Magnetic moments of Na2NiO2F (P-3m1)

The starting structure is that of Li2NiO2F (P-3m1), with Li replaced by Na.

Method
VASP relaxed the atoms and the lattice in PBE+U, with PBE PAW potentials (O, F, Na_pv, Ni_pv), a 520 eV cutoff, Gaussian smearing of 0.05 eV, U = 6.2 eV on Ni d and 9×9×2 k-points along the computed cell's own vectors. r2SCAN was run once at that geometry, with no U, from the same starting spins. The spins are collinear and spin–orbit coupling is left out, so no moment has an orbital part. An atom's moment is the part within a sphere round it, so the atoms' moments needn't add up to the cell's. In a test, such moments on V to Ni lay typically 0.2 to 0.4 μB from measured ordered moments. In a test, a search of spin orders like the one below ended with antiparallel spins for three in four known antiferromagnets, and with parallel ones for seven in eight ferromagnets.

Computing times, on virtual CPUs of a shared Intel Xeon server
Method | k-points | Work | Runs | Total CPU time
PBE+U (VASP) | 9×9×2 | 1 cell of 12 atoms, relaxed | 14 | 9.6 h
r2SCAN (VASP) | 9×9×2 | 1 cell of 12 atoms, fixed geometry | 1 | 23 min
A total includes any relaxation, mostly from another method's geometry, and further runs for band edges, spin states, other properties or references, whose cells and meshes can differ.

A machine-learned potential finds that the relaxed structure, once disturbed, distorts and gains about 10 meV per atom or more. In a metal, r2SCAN tends to overstate moments. The PBE+U formation energy is against the pure elements, each relaxed by the same method but with no U on Ni. It includes the fitted corrections of Wang et al. (2021) that the Materials Project uses: −0.687 eV for each O, −0.462 eV for each F and −2.541 eV for each Ni. In a test on known compounds, such values lay typically 0.05 eV per atom from measured enthalpies, and over 0.18 in one case of ten. It doesn't show whether the crystal is stable against other compounds.

Structure
The crystal is trigonal (P-3m1). Its 12-atom cell in POSCAR format:
Na2NiO2F
1.0
3.0619 0 0
-1.5309 2.6516 0
0 0 16.2169
O F Na Ni
4 2 4 2
Direct
0 0 0.7252
0.3333 0.6667 0.4014
0 0 0.2748
0.6667 0.3333 0.5986
0.3333 0.6667 0.9123
0.6667 0.3333 0.0877
0 0 0.5
0 0 0
0.3333 0.6667 0.1755
0.6667 0.3333 0.8245
0.3333 0.6667 0.662
0.6667 0.3333 0.3379

Spin moments in μB, in the same order of atoms:
PBE+U: −0.21 −0.21 −0.21 −0.21 0.00 0.00 0.01 0.00 0.00 0.00 1.48 1.48
r2SCAN: −0.02 −0.02 −0.02 −0.02 0.00 0.00 0.01 0.00 0.00 0.00 1.04 1.04

Results
Property | Method and value
Net spin moment of the 12-atom cell | PBE+U gives 2.00 μB, r2SCAN gives 2.02 μB
Formation energy | PBE+U gives −1.854 eV/atom
Volume | PBE+U gives 10.97 Å³ per atom

In PBE+U the state given has parallel spins, and no gap or one of under 0.1 eV. Its spins started with sizes of 1 μB on Ni. The crystal was first relaxed from a start with parallel spins, and two other patterns of signs were then tried at that geometry. The first state is the one given. The nearest other had antiparallel spins that cancel, and lay within 1 meV per atom of Ni of it, above or below. So small a difference leaves the true order open. The relaxation kept the symmetry of the atoms and their starting spins. Any distortions of under 0.02 Å were then averaged out.